Relaxed structures: Ti2Mo2CN

Hydrostatic pressure was applied to Ti2Mo2CN. The atoms and the lattice relaxed at each pressure.

Ti2Mo2CN (I-4m2), relaxed in r2SCAN (VASP):
{"group": "I-4m2", "cell": {"a": 4.239, "c": 8.468}, "sites": [["C", "2a", 0, 0, 0], ["Mo", "4e", 0, 0, 0.2358], ["N", "2c", 0, 0.5, 0.25], ["Ti", "4f", 0, 0.5, 0.0082]]}

Ti2Mo2CN (I-4m2), at 3 GPa, relaxed in r2SCAN (VASP):
{"group": "I-4m2", "cell": {"a": 4.23, "c": 8.37}, "sites": [["C", "2a", 0, 0, 0], ["Mo", "4e", 0, 0, 0.2381], ["N", "2c", 0, 0.5, 0.25], ["Ti", "4f", 0, 0.5, 0.006]]}

Ti2Mo2CN (I-4m2), at 3 GPa, relaxed in PBEsol (GPAW):
{"group": "I-4m2", "cell": {"a": 4.188, "c": 8.341}, "sites": [["C", "2a", 0, 0, 0], ["Mo", "4e", 0, 0, 0.2385], ["N", "2c", 0, 0.5, 0.25], ["Ti", "4f", 0, 0.5, 0.006]]}

Ti2Mo2CN (I-4m2), at 3 GPa, relaxed in PBE (SIESTA):
{"group": "I-4m2", "cell": {"a": 4.24, "c": 8.402}, "sites": [["C", "2a", 0, 0, 0], ["Mo", "4e", 0, 0, 0.2388], ["N", "2c", 0, 0.5, 0.25], ["Ti", "4f", 0, 0.5, 0.0055]]}

Ti2Mo2CN (I-4m2), at 6 GPa, relaxed in r2SCAN (VASP):
{"group": "I-4m2", "cell": {"a": 4.224, "c": 8.263}, "sites": [["C", "2a", 0, 0, 0], ["Mo", "4e", 0, 0, 0.2406], ["N", "2c", 0, 0.5, 0.25], ["Ti", "4f", 0, 0.5, 0.0034]]}

Ti2Mo2CN (I-4m2), at 6 GPa, relaxed in PBEsol (GPAW):
{"group": "I-4m2", "cell": {"a": 4.179, "c": 8.261}, "sites": [["C", "2a", 0, 0, 0], ["Mo", "4e", 0, 0, 0.2402], ["N", "2c", 0, 0.5, 0.25], ["Ti", "4f", 0, 0.5, 0.0042]]}

Ti2Mo2CN (I-4m2), at 6 GPa, relaxed in PBE (SIESTA):
{"group": "I-4m2", "cell": {"a": 4.23, "c": 8.319}, "sites": [["C", "2a", 0, 0, 0], ["Mo", "4e", 0, 0, 0.2406], ["N", "2c", 0, 0.5, 0.25], ["Ti", "4f", 0, 0.5, 0.0037]]}

Ti2Mo2CN (I-4m2), at 12 GPa, relaxed in r2SCAN (VASP):
{"group": "I-4m2", "cell": {"a": 4.214, "c": 8.067}, "sites": [["C", "2a", 0, 0, 0], ["Mo", "4e", 0, 0, 0.2454], ["N", "2c", 0, 0.5, 0.25], ["Ti", "4f", 0, 0.5, 0.5012]]}

Ti2Mo2CN (I-4m2), at 12 GPa, relaxed in PBEsol (GPAW):
{"group": "I-4m2", "cell": {"a": 4.163, "c": 8.099}, "sites": [["C", "2a", 0, 0, 0], ["Mo", "4e", 0, 0, 0.244], ["N", "2c", 0, 0.5, 0.25], ["Ti", "4f", 0, 0.5, 0.0005]]}

Ti2Mo2CN (I-4m2), at 12 GPa, relaxed in PBE (SIESTA):
{"group": "I-4m2", "cell": {"a": 4.213, "c": 8.149}, "sites": [["C", "2a", 0, 0, 0], ["Mo", "4e", 0, 0, 0.2446], ["N", "2c", 0, 0.5, 0.25], ["Ti", "4f", 0, 0.5, 0.5001]]}
